Relaxed structures: Pb3Hf3N8

In Pb3Hf3N8, one N atom in 16 (site 4 of 4) was replaced by C, O or S. All runs used one cell of 28 atoms, in which the atoms and the lattice relaxed.

C substituting for N (site 4 of 4) in Pb3Hf3N8 (Imm2), 1 in 16, spin-polarized, relaxed in PBE:
28
Lattice="6.6254 0 -0.0319 0 6.5875 0 -0.0458 0 9.5675" pbc="T T T"
N 5.202 3.294 1.115
Hf 0.092 1.619 1.183
Hf 0.092 4.968 1.183
N 1.549 0 1.26
N 5.093 0 1.264
N 1.478 3.294 1.271
Hf 3.321 0 2.386
N 6.561 1.744 3.354
Pb 4.876 3.294 3.386
N 6.561 4.843 3.354
N 3.315 1.656 3.683
N 3.315 4.932 3.683
Pb 1.57 3.294 3.759
Pb -0.009 0 4.752
N 1.864 0 5.927
Hf 3.424 1.649 5.893
Hf 3.424 4.939 5.893
N 4.792 0 6.001
N 4.815 3.294 6.038
C 1.71 3.294 6.099
Hf 6.492 3.294 7.255
N 3.225 1.551 8.132
N 3.225 5.037 8.132
Pb 1.538 0 8.216
Pb 4.853 0 8.502
N 6.547 1.597 8.495
N 6.547 4.991 8.495
Pb 3.245 3.294 9.542

O substituting for N (site 4 of 4) in Pb3Hf3N8 (Imm2), 1 in 16, relaxed in PBE:
28
Lattice="6.604 0 0.0002 0 6.5928 0 0.0002 0 9.5923" pbc="T T T"
Hf 6.586 1.629 1.169
N 1.431 3.296 1.165
N 5.157 3.296 1.249
Hf 6.586 4.963 1.169
N 1.532 0 1.276
N 5.05 0 1.285
Hf 3.287 0 2.421
N 0.029 1.767 3.4
Pb 1.704 3.296 3.421
N 0.029 4.826 3.4
Pb 4.985 3.296 3.605
N 3.29 1.668 3.75
N 3.29 4.924 3.75
Pb 0.043 0 4.778
N 4.719 0 5.997
Hf 3.363 1.621 5.963
Hf 3.363 4.972 5.963
N 1.89 0 6.051
O 1.739 3.296 6.149
N 4.834 3.296 6.087
Hf 6.589 3.296 7.234
N 3.278 1.557 8.188
N 3.278 5.036 8.188
Pb 1.632 0 8.388
Pb 4.918 0 8.426
N 6.57 1.645 8.524
N 6.57 4.948 8.524
Pb 3.323 3.296 9.572

S substituting for N (site 4 of 4) in Pb3Hf3N8 (Imm2), 1 in 16, relaxed in PBE:
28
Lattice="6.6881 0 -0.0393 0 6.6744 0 -0.0567 0 9.6923" pbc="T T T"
Hf 0.063 1.633 1.199
N 1.443 3.337 1.177
N 5.276 3.337 1.159
Hf 0.063 5.042 1.199
N 1.562 0 1.318
N 5.11 0 1.352
Hf 3.319 0 2.461
N 0.02 1.791 3.411
N 0.02 4.884 3.411
Pb 1.707 3.337 3.481
Pb 5.026 3.337 3.487
N 3.326 1.71 3.742
N 3.326 4.964 3.742
Pb 0.127 0 4.756
N 4.893 0 5.92
Hf 3.555 1.573 5.947
Hf 3.555 5.102 5.947
N 1.977 0 6.007
N 4.773 3.337 6.106
S 1.523 3.337 6.254
Hf 6.216 3.337 7.574
N 3.302 1.551 8.204
N 3.302 5.123 8.204
Pb 1.526 0 8.272
N 6.511 1.58 8.659
N 6.511 5.095 8.659
Pb 4.815 0 8.75
Pb 3.274 3.337 9.629
